MnAlH6 (R-3)

MnAlH6 was modelled from CrAlF6 (R-3) by replacing F by H, then replacing Cr by Mn.

Method
The geometry is from PBEsol (our DFT code, 420 eV cutoff) under symmetry constraints. Values from the hybrid HSE06 (our DFT code) and the machine-learned potential PET-OMat-S follow a separate relaxation.

Computing times, on virtual CPUs of a shared AMD EPYC server
Method | k-points | One run
PBEsol (our DFT code) | 10×10×10 | 37 s on 1 CPU
r2SCAN (our DFT code) | 10×10×10 | 61 s on 1 CPU
HSE06 (our DFT code) | 10×10×10 | 80 s on 8 CPUs
HSE03 (our DFT code) | 10×10×10 | 70 s on 8 CPUs
RPA@PBEsol (VASP) | n/a | not given
PET-OMat-S | n/a | 1.1 s on 1 CPU
PBEsol+DMFT (w2dynamics) | 12×12×12 | not given
One run is the wall time to compute the 8-atom cell from scratch, at fixed geometry with those k-points, plus any analysis of its bands, orbitals and charges, which differs between methods. The RPA's time for a cell covers about twenty starts of its program, on the primitive cell and several k-meshes, which count as one run. DMFT's k-points and times are for primitive cells, which can have fewer atoms, and one run covers its bands and all the iterations of its loop.

The formation energy's elemental references include antiferromagnetic fcc Mn. HSE06 tends to make a metal's bands too wide and its moments too large, so a GGA is often nearer to measurement. Bulk MnAlH6 was computed with parallel spins. At its relaxed geometry under PBEsol, the lower of two antiparallel starts ends within 15 meV per magnetic atom, so the true order is left open.

Properties
Property | Method and value
Formation energy (eV/atom) | PBEsol gives 0.163, PET-OMat-S gives 0.146
Spin moment per atom (μB) | PBEsol gives 0.26, HSE06 gives 0.50
Volume per atom (Å³) | PBEsol gives 6.96, PET-OMat-S gives 8.02
Bulk modulus (GPa) | PBEsol gives 35, PET-OMat-S gives 20

It has no band gap in PBEsol, and the states at the Fermi level are mainly Mn d. It has none in HSE06 or HSE03 either. BEEF-vdW in the program VASP has no result, as it relaxes the crystal to another structure. Dynamical mean-field theory (PBEsol+DMFT in w2dynamics; U = 6 eV and J = 0.76 eV on Mn d) describes the paramagnet at 600 K. Such results depend on U and J. The paramagnet is a metal whose carriers scatter strongly off the large moments of Mn, so no mass enhancement is given. It has unscreened d moments of up to 2.5 μB.

Stability
At 0 K, PBEsol finds no imaginary vibration at the zone centre. In PBEsol it is unstable against its elements. The RPA's numerical error is about 5 meV per atom in a crystal with a clear gap and 15 in one without (40 in a magnetic metal), or at times three times that, so it doesn't resolve smaller differences. Its formation energies count from magnetic elements whose own energies can be 0.1 to 0.2 eV per atom off. In RPA@PBEsol (VASP), at the PBEsol geometry and so with some strain energy, this crystal's formation energy from the elements is 0.225 eV/atom.

Structure
data_MnAlH6
_symmetry_space_group_name_H-M 'R-3'
_symmetry_Int_Tables_number 148
_cell_length_a 4.121
_cell_length_b 4.121
_cell_length_c 11.361
_cell_angle_alpha 90
_cell_angle_beta 90
_cell_angle_gamma 120
loop_
_atom_site_label
_atom_site_fract_x
_atom_site_fract_y
_atom_site_fract_z
H1 0.3571 0.0025 0.0847
Al1 0 0 0
Mn1 0 0 0.5